Orthorhombic Fe5As from first principles

The starting structure is a calculated one from the Alexandria database (agm003195812).

We optimised the atoms and lattice with plane-wave PBEsol in our DFT code, keeping the symmetry. We then ran rMS-RPBEl (VASP) on the result. For comparison we relaxed it with the hybrid HSE06 (our DFT code) and r2SCAN (our DFT code).

Computing times, on virtual CPUs of a shared AMD EPYC server
Method | k-points | One run
PBEsol (our DFT code) | 14×10×14 | 82 s on 2 CPUs
rMS-RPBEl (VASP) | 14×10×14 | not given
r2SCAN (our DFT code) | 14×10×14 | 79 s on 2 CPUs
HSE06 (our DFT code) | 11×8×11 | 62 s on 16 CPUs
PBEsol+DMFT (w2dynamics) | 12×10×12 | not given
One run is the wall time to compute the 6-atom cell from scratch, at fixed geometry with those k-points, plus any analysis of its bands, orbitals and charges, which differs between methods. DMFT's k-points and times are for primitive cells, which can have fewer atoms, and one run covers its bands and all the iterations of its loop.

HSE06 tends to make a metal's bands too wide and its moments too large, so a GGA is often nearer to measurement. rMS-RPBEl is a regularised meta-GGA “made simple”, meant for molecules on metals. The density of states is a broadened average over interpolated bands, and can be 20% or more from the value at the Fermi level itself. Bulk Fe5As was computed with parallel spins. At its relaxed geometry under PBEsol, the lower of two antiparallel starts ends about 20 meV per magnetic atom higher, and no other order was tried.

data_Fe5As
_symmetry_space_group_name_H-M 'Cmmm'
_symmetry_Int_Tables_number 65
_cell_length_a 2.913
_cell_length_b 11.842
_cell_length_c 3.893
_cell_angle_alpha 90
_cell_angle_beta 90
_cell_angle_gamma 90
loop_
_atom_site_label
_atom_site_fract_x
_atom_site_fract_y
_atom_site_fract_z
Fe1 0 0 0
Fe2 0 0.332 0
Fe3 0 0.1683 0.5
As1 0 0.5 0.5

At 0 K, PBEsol finds no imaginary vibration at the zone centre, though r2SCAN finds almost no stiffness against one strain.

Property | Method and value
Formation energy (eV/atom) | PBEsol gives −0.026
Spin moment per atom (μB) | PBEsol gives 1.64, HSE06 gives 2.53, rMS-RPBEl gives 1.90, r2SCAN gives 2.24
Volume per atom (Å³) | PBEsol gives 11.19
Bulk modulus (GPa) | PBEsol gives 188
Density of states at E_F (states/eV per atom) | PBEsol gives 0.86, HSE06 gives 0.28, rMS-RPBEl gives 0.72, r2SCAN gives 0.65
Shear modulus (GPa) | PBEsol gives 81

It has no band gap in PBEsol, and the states at the Fermi level are mainly Fe d. It has none in HSE06 either. The machine-learned potential SevenNet-0 has no result, as it relaxes the parent to another structure. Dynamical mean-field theory (PBEsol+DMFT in w2dynamics; U = 6.6 eV and J = 0.82 eV on Fe d; a static U of 2 eV on As p) describes the paramagnet at 600 K. Such results depend on U and J, and some true Mott insulators stay metals. The paramagnet is a bad metal, in which d electrons of Fe scatter too strongly to form quasiparticles, so it has no mass enhancement. It has unscreened d moments of up to 2.0 μB.